Relaxed structures: GeSc2SeTe3

Films of GeSc2SeTe3 were cut with (010) or (100) faces. Each has the bulk's composition, and bare surfaces. Indices refer to the conventional cell of the ordered crystal (Imm2). The in-plane lattice was held at the bulk's, and all atoms relaxed.

The (010) surface of GeSc2SeTe3 (Imm2), 8.8 Å film, relaxed in PBE (VASP):
21
Lattice="11.4988 0 0 0 5.8119 0 0 0 18.8905" pbc="T T F"
Se 2.826 2.906 6.249
Te 0.091 0 6.287
Te 5.745 0 6.429
Sc 0.011 2.906 6.64
Ge 5.382 2.906 6.645
Te 8.785 2.906 6.584
Sc 2.912 0 6.704
Te 2.952 0 9.445
Sc 5.954 0 9.445
Se 8.571 0 9.445
Ge 11.18 0 9.445
Te 0.218 2.906 9.445
Te 5.761 2.906 9.445
Sc 8.726 2.906 9.445
Sc 2.912 0 12.187
Ge 5.382 2.906 12.246
Sc 0.011 2.906 12.25
Te 8.785 2.906 12.306
Te 5.745 0 12.462
Te 0.091 0 12.603
Se 2.826 2.906 12.641

The (100) surface of GeSc2SeTe3 (Imm2), 8.7 Å film, relaxed in PBE (VASP):
21
Lattice="11.4988 0 0 0 5.8905 0 0 0 18.8119" pbc="T T F"
Te 8.784 2.945 6.067
Te 0.048 0 6.334
Te 5.878 0 6.449
Sc 0.075 2.945 6.592
Se 2.7 2.945 6.72
Ge 5.215 2.945 6.651
Sc 8.699 0 6.815
Ge 0.228 0 9.406
Te 3.014 0 9.406
Sc 5.891 0 9.406
Se 8.602 0 9.406
Sc 2.861 2.945 9.406
Te 5.848 2.945 9.406
Te 11.376 2.945 9.406
Sc 8.699 0 11.997
Se 2.7 2.945 12.092
Sc 0.075 2.945 12.22
Ge 5.215 2.945 12.161
Te 5.878 0 12.363
Te 0.048 0 12.478
Te 8.784 2.945 12.745
